Relaxed structures: VNi

In VNi, one Ni atom in 16 (11-fold site) was replaced by Co or Au. All runs used one cell of 32 atoms, in which the atoms and the lattice relaxed.

VNi (Pnma), relaxed in r2SCAN:
{"group": "Pnma", "cell": {"a": 9.549, "b": 3.938, "c": 5.0}, "sites": [["Ni", "4c", 0.0784, 0.25, 0.6067], ["Ni", "4c", 0.193, 0.75, 0.8434], ["V", "4c", 0.0529, 0.25, 0.1042], ["V", "4c", 0.1773, 0.75, 0.3444]]}

VNi (Pnma), relaxed in PBEsol:
{"group": "Pnma", "cell": {"a": 9.505, "b": 3.918, "c": 4.984}, "sites": [["Ni", "4c", 0.0791, 0.25, 0.6069], ["Ni", "4c", 0.1928, 0.75, 0.8437], ["V", "4c", 0.0538, 0.25, 0.104], ["V", "4c", 0.1761, 0.75, 0.3437]]}

VNi (Pnma), relaxed in r2SCAN+rVV10:
{"group": "Pnma", "cell": {"a": 9.521, "b": 3.927, "c": 4.985}, "sites": [["Ni", "4c", 0.0783, 0.25, 0.6066], ["Ni", "4c", 0.1929, 0.75, 0.8432], ["V", "4c", 0.053, 0.25, 0.1042], ["V", "4c", 0.1774, 0.75, 0.3443]]}

VNi (Pnma), relaxed in HSE06:
{"group": "Pnma", "cell": {"a": 9.483, "b": 3.917, "c": 5.014}, "sites": [["Ni", "4c", 0.0777, 0.25, 0.6035], ["Ni", "4c", 0.1948, 0.75, 0.8359], ["V", "4c", 0.0512, 0.25, 0.0999], ["V", "4c", 0.1766, 0.75, 0.3384]]}

Co substituting for Ni (11-fold site) in VNi (Pnma), 1 in 16, relaxed in r2SCAN:
32
Lattice="-0.0128 3.9356 4.9954 -0.0128 -3.9356 4.9954 9.5515 0 -0.0244" pbc="T T T"
V 1.717 -0.947 1.712
Co 2.942 0.984 1.729
Ni 8.803 -0.982 1.944
V 5.259 0.984 1.96
V 4.262 -0.995 3.008
Ni 0.727 0.984 3.036
V 7.838 0.984 3.249
Ni 6.608 -0.985 3.261
V 3.061 0.984 4.147
Ni 1.82 -0.982 4.213
Ni 1.82 2.95 4.213
V 3.055 -2.952 4.269
Ni 5.519 -2.952 4.441
Ni 5.504 0.984 4.445
V 9.027 -0.988 4.454
V 9.027 2.956 4.454
V 0.491 -2.952 5.52
Ni 4.017 -0.974 5.512
V 0.487 0.984 5.519
Ni 4.017 2.942 5.512
Ni 7.688 -2.952 5.763
V 6.456 -0.978 5.756
Ni 7.699 0.984 5.757
V 6.456 2.946 5.756
V 1.705 -1.021 6.708
Ni 2.921 0.984 6.703
Ni 8.79 -0.985 6.939
V 5.27 0.984 6.953
V 4.249 -0.972 8.004
Ni 0.735 0.984 8.02
V 7.848 0.984 8.25
Ni 6.595 -0.983 8.257

Co substituting for Ni (11-fold site) in VNi (Pnma), 1 in 16, relaxed in PBEsol:
32
Lattice="-0.0114 3.9159 4.9791 -0.0114 -3.9159 4.9791 9.5034 0 -0.0218" pbc="T T T"
V 1.698 -0.943 1.699
Co 2.927 0.979 1.727
Ni 8.753 -0.978 1.939
V 5.243 0.979 1.958
V 4.231 -0.991 2.998
Ni 0.729 0.979 3.026
V 7.811 0.979 3.244
Ni 6.574 -0.98 3.253
V 3.059 0.979 4.137
Ni 1.811 -0.977 4.198
Ni 1.811 2.934 4.198
V 3.052 -2.937 4.25
Ni 5.497 -2.937 4.429
V 8.975 -0.983 4.442
Ni 5.484 0.979 4.433
V 8.975 2.941 4.442
V 0.499 -2.937 5.501
Ni 3.991 -0.969 5.496
V 0.498 0.979 5.5
Ni 3.991 2.927 5.496
Ni 7.653 -2.937 5.744
V 6.414 -0.973 5.745
Ni 7.666 0.979 5.736
V 6.414 2.931 5.745
V 1.686 -1.015 6.678
Ni 2.909 0.979 6.687
Ni 8.742 -0.98 6.918
V 5.256 0.979 6.934
V 4.22 -0.967 7.978
Ni 0.739 0.979 7.994
Ni 6.563 -0.978 8.232
V 7.82 0.979 8.227

Co substituting for Ni (11-fold site) in VNi (Pnma), 1 in 16, relaxed in r2SCAN+rVV10:
32
Lattice="-0.012 3.9244 4.9796 -0.012 -3.9244 4.9796 9.5225 0 -0.0228" pbc="T T T"
V 1.712 -0.945 1.705
Co 2.933 0.981 1.724
Ni 8.777 -0.98 1.939
V 5.246 0.981 1.955
V 4.248 -0.992 3
Ni 0.723 0.981 3.026
V 7.814 0.981 3.238
Ni 6.587 -0.982 3.255
V 3.052 0.981 4.137
Ni 1.815 -0.979 4.198
Ni 1.815 2.942 4.198
V 3.046 -2.943 4.256
Ni 5.501 -2.943 4.429
V 9 -0.985 4.441
Ni 5.488 0.981 4.434
V 9 2.948 4.441
V 0.492 -2.943 5.503
Ni 4.006 -0.971 5.495
V 0.49 0.981 5.501
Ni 4.006 2.934 5.495
Ni 7.667 -2.943 5.745
V 6.438 -0.975 5.741
Ni 7.679 0.981 5.738
V 6.438 2.937 5.741
V 1.7 -1.017 6.685
Ni 2.914 0.981 6.683
Ni 8.765 -0.982 6.919
V 5.257 0.981 6.932
V 4.236 -0.97 7.98
Ni 0.733 0.981 7.994
Ni 6.575 -0.98 8.234
V 7.824 0.981 8.223

Co substituting for Ni (11-fold site) in VNi (Pnma), 1 in 16, relaxed in HSE06:
32
Lattice="-0.0179 3.9139 5.0046 -0.0179 -3.9139 5.0046 9.4932 0 -0.0344" pbc="T T T"
V 1.705 -0.936 1.691
Co 2.915 0.978 1.701
Ni 8.753 -0.979 1.954
V 5.215 0.978 1.972
V 4.247 -0.985 2.988
Ni 0.714 0.978 3.025
Ni 6.578 -0.979 3.293
V 7.792 0.978 3.267
V 3.033 0.978 4.103
Ni 1.817 -0.979 4.191
Ni 1.817 2.936 4.191
V 3.032 -2.935 4.267
Ni 5.473 -2.935 4.454
V 8.981 -0.981 4.474
Ni 5.456 0.978 4.46
V 8.981 2.938 4.474
V 0.473 -2.935 5.515
Ni 3.996 -0.973 5.501
V 0.458 0.978 5.507
Ni 3.996 2.93 5.501
Ni 7.622 -2.935 5.796
V 6.406 -0.973 5.788
Ni 7.629 0.978 5.793
V 6.406 2.93 5.788
V 1.687 -1.021 6.695
Ni 2.884 0.978 6.679
Ni 8.735 -0.978 6.958
V 5.214 0.978 6.978
V 4.229 -0.972 7.993
Ni 0.715 0.978 8.019
Ni 6.56 -0.978 8.297
V 7.797 0.978 8.285

Au substituting for Ni (11-fold site) in VNi (Pnma), 1 in 16, relaxed in r2SCAN:
32
Lattice="-0.0011 3.9584 5.035 -0.0011 -3.9584 5.035 9.6349 0 -0.0022" pbc="T T T"
Au 2.962 0.99 1.673
V 1.594 -1.115 1.778
Ni 8.841 -0.983 1.982
V 5.459 0.99 1.999
V 4.339 -0.992 3.037
Ni 0.727 0.99 3.073
Ni 6.686 -0.998 3.318
V 7.941 0.99 3.298
V 3.134 -2.969 4.074
Ni 1.873 -1.001 4.273
Ni 1.873 2.98 4.273
V 3.109 0.99 4.368
Ni 5.564 -2.969 4.498
V 9.132 -0.974 4.513
Ni 5.588 0.99 4.483
V 9.132 2.953 4.513
Ni 4.118 -0.945 5.541
Ni 4.118 2.924 5.541
V 0.46 -2.969 5.554
V 0.504 0.99 5.574
Ni 7.778 -2.969 5.786
V 6.532 -0.988 5.818
Ni 7.766 0.99 5.819
V 6.532 2.967 5.818
V 1.593 -0.865 6.813
Ni 2.954 0.99 6.755
Ni 8.84 -0.997 7.017
V 5.336 0.99 7.019
V 4.338 -0.988 8.072
Ni 0.711 0.99 8.128
V 7.9 0.99 8.325
Ni 6.685 -0.981 8.353

Au substituting for Ni (11-fold site) in VNi (Pnma), 1 in 16, relaxed in PBEsol:
32
Lattice="0.0005 3.9381 5.0163 0.0005 -3.9381 5.0163 9.5906 0 0.001" pbc="T T T"
Au 2.953 0.985 1.672
V 1.579 -1.104 1.766
Ni 8.793 -0.975 1.973
V 5.441 0.985 1.994
V 4.311 -0.984 3.028
Ni 0.737 0.985 3.066
Ni 6.655 -0.993 3.305
V 7.916 0.985 3.291
V 3.137 -2.954 4.064
Ni 1.865 -0.998 4.262
V 3.103 0.985 4.342
Ni 1.865 2.967 4.262
Ni 5.547 -2.954 4.482
V 9.083 -0.969 4.498
Ni 5.566 0.985 4.469
V 9.083 2.938 4.498
V 0.471 -2.954 5.534
Ni 4.094 -0.941 5.524
Ni 4.094 2.91 5.524
V 0.507 0.985 5.552
Ni 7.744 -2.954 5.765
V 6.494 -0.983 5.801
Ni 7.731 0.985 5.797
V 6.494 2.952 5.801
Ni 2.942 0.985 6.731
V 1.579 -0.865 6.782
Ni 8.794 -0.994 6.989
V 5.319 0.985 6.996
V 4.312 -0.985 8.045
Ni 0.722 0.985 8.102
Ni 6.655 -0.977 8.321
V 7.882 0.985 8.299

Au substituting for Ni (11-fold site) in VNi (Pnma), 1 in 16, relaxed in r2SCAN+rVV10:
32
Lattice="-0.0007 3.9468 5.0195 -0.0007 -3.9468 5.0195 9.607 0 -0.0013" pbc="T T T"
Au 2.955 0.987 1.667
V 1.592 -1.111 1.774
Ni 8.816 -0.98 1.977
V 5.444 0.987 1.992
V 4.325 -0.988 3.028
Ni 0.727 0.987 3.064
Ni 6.666 -0.995 3.308
V 7.918 0.987 3.29
V 3.125 -2.96 4.062
Ni 1.867 -0.999 4.261
Ni 1.867 2.972 4.261
V 3.099 0.987 4.352
Ni 5.547 -2.96 4.484
V 9.105 -0.971 4.499
Ni 5.571 0.987 4.469
V 9.105 2.945 4.499
V 0.461 -2.96 5.539
Ni 4.107 -0.942 5.525
Ni 4.107 2.915 5.525
V 0.504 0.987 5.557
Ni 7.756 -2.96 5.77
V 6.515 -0.985 5.799
Ni 7.745 0.987 5.803
V 6.515 2.958 5.799
Ni 2.949 0.987 6.733
V 1.591 -0.863 6.793
Ni 8.816 -0.994 6.996
V 5.323 0.987 6.996
V 4.324 -0.985 8.047
Ni 0.708 0.987 8.104
Ni 6.665 -0.978 8.327
V 7.878 0.987 8.302

Au substituting for Ni (11-fold site) in VNi (Pnma), 1 in 16, relaxed in HSE06:
32
Lattice="0.0027 3.9365 5.0502 0.0027 -3.9365 5.0502 9.5718 0 0.005" pbc="T T T"
Au 2.927 0.984 1.649
V 1.567 -1.109 1.736
Ni 8.791 -0.974 2.013
V 5.408 0.984 2.038
V 4.331 -0.995 3.027
Ni 0.706 0.984 3.062
V 7.891 0.984 3.347
Ni 6.664 -0.995 3.379
V 3.122 -2.952 4.067
Ni 1.886 -0.984 4.235
Ni 1.886 2.952 4.235
V 3.112 0.984 4.356
Ni 5.522 -2.952 4.535
Ni 5.554 0.984 4.524
V 9.094 -0.976 4.552
V 9.094 2.944 4.552
V 0.445 -2.952 5.536
Ni 4.097 -0.934 5.55
V 0.499 0.984 5.572
Ni 4.097 2.903 5.55
Ni 7.715 -2.952 5.843
V 6.486 -0.983 5.883
Ni 7.712 0.984 5.881
V 6.486 2.952 5.883
Ni 2.906 0.984 6.75
V 1.57 -0.86 6.786
Ni 8.794 -0.994 7.063
V 5.288 0.984 7.068
V 4.334 -0.973 8.078
Ni 0.725 0.984 8.132
Ni 6.666 -0.973 8.43
V 7.86 0.984 8.375
